Relaxed structures: TiCo2Si

In TiCo2Si, a fraction x of the Ti atoms was replaced by Li. Every composition used one cell of 16 atoms with 4 of these sites, and the atoms and the lattice relaxed.

LiTiCo4Si2 (P4/mmm), spin-polarized, relaxed in PBEsol (VASP):
{"group": "P4/mmm", "cell": {"a": 3.94, "c": 5.481}, "sites": [["Co", "4i", 0, 0.5, 0.2465], ["Li", "1a", 0, 0, 0], ["Si", "1b", 0, 0, 0.5], ["Si", "1c", 0.5, 0.5, 0], ["Ti", "1d", 0.5, 0.5, 0.5]]}

LiCo2Si (Fm-3m), relaxed in PBEsol (VASP):
{"group": "Fm-3m", "cell": {"a": 5.404}, "sites": [["Co", "8c", 0.25, 0.25, 0.25], ["Li", "4a", 0, 0, 0], ["Si", "4b", 0, 0, 0.5]]}
